Relaxed structures: H4NF

Hydrostatic pressure was applied to H4NF. The atoms and the lattice relaxed at each pressure.

H4NF (P63mc), relaxed in HSE06 (VASP):
{"group": "P6_3mc", "cell": {"a": 4.418, "c": 7.168}, "sites": [["F", "2b", "1/3", "2/3", 0.3757], ["H", "2b", "1/3", "2/3", 0.1444], ["H", "6c", 0.0769, 0.5384, 0.951], ["N", "2b", "1/3", "2/3", 0.9993]]}

H4NF (P63mc), relaxed in LDA (GPAW):
{"group": "P6_3mc", "cell": {"a": 4.316, "c": 6.99}, "sites": [["F", "2b", "1/3", "2/3", 0.3761], ["H", "2b", "1/3", "2/3", 0.1507], ["H", "6c", 0.0659, 0.533, 0.9489], ["N", "2b", "1/3", "2/3", 0.9991]]}

H4NF (P63mc), relaxed in MS1 (VASP):
{"group": "P6_3mc", "cell": {"a": 4.432, "c": 7.167}, "sites": [["F", "2b", "1/3", "2/3", 0.3764], ["H", "2b", "1/3", "2/3", 0.1444], ["H", "6c", 0.0773, 0.5387, 0.9509], ["N", "2b", "1/3", "2/3", 0.9991]]}

H4NF (P63mc), at 3 GPa, relaxed in HSE06 (VASP):
{"group": "P6_3mc", "cell": {"a": 4.31, "c": 6.955}, "sites": [["F", "2b", "1/3", "2/3", 0.3768], ["H", "2b", "1/3", "2/3", 0.1481], ["H", "6c", 0.0709, 0.5355, 0.9495], ["N", "2b", "1/3", "2/3", 0.9989]]}

H4NF (P63mc), at 3 GPa, relaxed in PBEsol (VASP):
{"group": "P6_3mc", "cell": {"a": 4.294, "c": 6.915}, "sites": [["F", "2b", "1/3", "2/3", 0.3772], ["H", "2b", "1/3", "2/3", 0.1511], ["H", "6c", 0.0658, 0.5329, 0.9485], ["N", "2b", "1/3", "2/3", 0.9987]]}

H4NF (P63mc), at 3 GPa, relaxed in r2SCAN (VASP) (doubtful: it relaxed to a cell whose proportions differ from the given one's by over 8%):
{"group": "P6_3mc", "cell": {"a": 4.442, "c": 6.374}, "sites": [["F", "2b", "1/3", "2/3", 0.4025], ["H", "2b", "1/3", "2/3", 0.154], ["H", "6c", 0.076, 0.538, 0.9418], ["N", "2b", "1/3", "2/3", 0.9908]]}

H4NF (P63mc), at 3 GPa, relaxed in LDA (GPAW):
{"group": "P6_3mc", "cell": {"a": 4.244, "c": 6.789}, "sites": [["F", "2b", "1/3", "2/3", 0.3785], ["H", "2b", "1/3", "2/3", 0.1538], ["H", "6c", 0.0619, 0.531, 0.9473], ["N", "2b", "1/3", "2/3", 0.9983]]}

H4NF (P63mc), at 3 GPa, relaxed in MS1 (VASP):
{"group": "P6_3mc", "cell": {"a": 4.343, "c": 6.901}, "sites": [["F", "2b", "1/3", "2/3", 0.38], ["H", "2b", "1/3", "2/3", 0.1484], ["H", "6c", 0.0724, 0.5362, 0.9487], ["N", "2b", "1/3", "2/3", 0.9979]]}

H4NF (P63mc), at 6 GPa, relaxed in HSE06 (VASP) (doubtful: two programs disagree under PBEsol):
{"group": "P6_3mc", "cell": {"a": 4.46, "c": 5.718}, "sites": [["F", "2b", "1/3", "2/3", 0.4356], ["H", "2b", "1/3", "2/3", 0.1623], ["H", "6c", 0.0767, 0.5384, 0.9311], ["N", "2b", "1/3", "2/3", 0.9812]]}

H4NF (P63mc), at 6 GPa, relaxed in PBEsol (VASP) (doubtful: two programs disagree under PBEsol):
{"group": "P6_3mc", "cell": {"a": 4.444, "c": 5.668}, "sites": [["F", "2b", "1/3", "2/3", 0.4369], ["H", "2b", "1/3", "2/3", 0.1655], ["H", "6c", 0.0714, 0.5357, 0.93], ["N", "2b", "1/3", "2/3", 0.98]]}

H4NF (P63mc), at 6 GPa, relaxed in r2SCAN (VASP) (doubtful: two programs disagree under PBEsol):
{"group": "P6_3mc", "cell": {"a": 4.476, "c": 5.497}, "sites": [["F", "2b", "1/3", "2/3", 0.4511], ["H", "2b", "1/3", "2/3", 0.166], ["H", "6c", 0.0774, 0.5387, 0.926], ["N", "2b", "1/3", "2/3", 0.9774]]}

H4NF (P63mc), at 6 GPa, relaxed in LDA (GPAW):
{"group": "P6_3mc", "cell": {"a": 4.407, "c": 5.416}, "sites": [["F", "2b", "1/3", "2/3", 0.4502], ["H", "2b", "1/3", "2/3", 0.1703], ["H", "6c", 0.0683, 0.5341, 0.9254], ["N", "2b", "1/3", "2/3", 0.9759]]}

H4NF (P63mc), at 6 GPa, relaxed in MS1 (VASP):
{"group": "P6_3mc", "cell": {"a": 4.487, "c": 5.588}, "sites": [["F", "2b", "1/3", "2/3", 0.4468], ["H", "2b", "1/3", "2/3", 0.1639], ["H", "6c", 0.0782, 0.5391, 0.9277], ["N", "2b", "1/3", "2/3", 0.9786]]}

H4NF (P63mc), at 9 GPa, relaxed in HSE06 (VASP):
{"group": "P6_3mc", "cell": {"a": 4.417, "c": 5.414}, "sites": [["F", "2b", "1/3", "2/3", 0.4536], ["H", "2b", "1/3", "2/3", 0.1671], ["H", "6c", 0.0747, 0.5374, 0.9251], ["N", "2b", "1/3", "2/3", 0.9765]]}

H4NF (P63mc), at 9 GPa, relaxed in PBEsol (VASP):
{"group": "P6_3mc", "cell": {"a": 4.404, "c": 5.374}, "sites": [["F", "2b", "1/3", "2/3", 0.4543], ["H", "2b", "1/3", "2/3", 0.1704], ["H", "6c", 0.0695, 0.5347, 0.9242], ["N", "2b", "1/3", "2/3", 0.9752]]}

H4NF (P63mc), at 9 GPa, relaxed in r2SCAN (VASP):
{"group": "P6_3mc", "cell": {"a": 4.419, "c": 5.32}, "sites": [["F", "2b", "1/3", "2/3", 0.4616], ["H", "2b", "1/3", "2/3", 0.1691], ["H", "6c", 0.0747, 0.5374, 0.9223], ["N", "2b", "1/3", "2/3", 0.9748]]}

H4NF (P63mc), at 9 GPa, relaxed in LDA (GPAW):
{"group": "P6_3mc", "cell": {"a": 4.359, "c": 5.239}, "sites": [["F", "2b", "1/3", "2/3", 0.461], ["H", "2b", "1/3", "2/3", 0.1733], ["H", "6c", 0.066, 0.533, 0.9217], ["N", "2b", "1/3", "2/3", 0.973]]}

H4NF (P63mc), at 9 GPa, relaxed in MS1 (VASP):
{"group": "P6_3mc", "cell": {"a": 4.434, "c": 5.368}, "sites": [["F", "2b", "1/3", "2/3", 0.46], ["H", "2b", "1/3", "2/3", 0.1676], ["H", "6c", 0.0758, 0.5379, 0.9232], ["N", "2b", "1/3", "2/3", 0.9753]]}

H4NF (P63mc), at 12 GPa, relaxed in HSE06 (VASP):
{"group": "P6_3mc", "cell": {"a": 4.368, "c": 5.264}, "sites": [["F", "2b", "1/3", "2/3", 0.4626], ["H", "2b", "1/3", "2/3", 0.1698], ["H", "6c", 0.0724, 0.5362, 0.9219], ["N", "2b", "1/3", "2/3", 0.9743]]}

H4NF (P63mc), at 12 GPa, relaxed in PBEsol (VASP):
{"group": "P6_3mc", "cell": {"a": 4.355, "c": 5.229}, "sites": [["F", "2b", "1/3", "2/3", 0.4629], ["H", "2b", "1/3", "2/3", 0.1731], ["H", "6c", 0.0672, 0.5336, 0.9212], ["N", "2b", "1/3", "2/3", 0.9731]]}

H4NF (P63mc), at 12 GPa, relaxed in r2SCAN (VASP):
{"group": "P6_3mc", "cell": {"a": 4.366, "c": 5.209}, "sites": [["F", "2b", "1/3", "2/3", 0.468], ["H", "2b", "1/3", "2/3", 0.1712], ["H", "6c", 0.0722, 0.5361, 0.92], ["N", "2b", "1/3", "2/3", 0.9733]]}

H4NF (P63mc), at 12 GPa, relaxed in LDA (GPAW):
{"group": "P6_3mc", "cell": {"a": 4.314, "c": 5.13}, "sites": [["F", "2b", "1/3", "2/3", 0.4677], ["H", "2b", "1/3", "2/3", 0.1754], ["H", "6c", 0.0639, 0.532, 0.9193], ["N", "2b", "1/3", "2/3", 0.9715]]}

H4NF (P63mc), at 12 GPa, relaxed in MS1 (VASP):
{"group": "P6_3mc", "cell": {"a": 4.381, "c": 5.239}, "sites": [["F", "2b", "1/3", "2/3", 0.4675], ["H", "2b", "1/3", "2/3", 0.17], ["H", "6c", 0.0734, 0.5367, 0.9205], ["N", "2b", "1/3", "2/3", 0.9735]]}
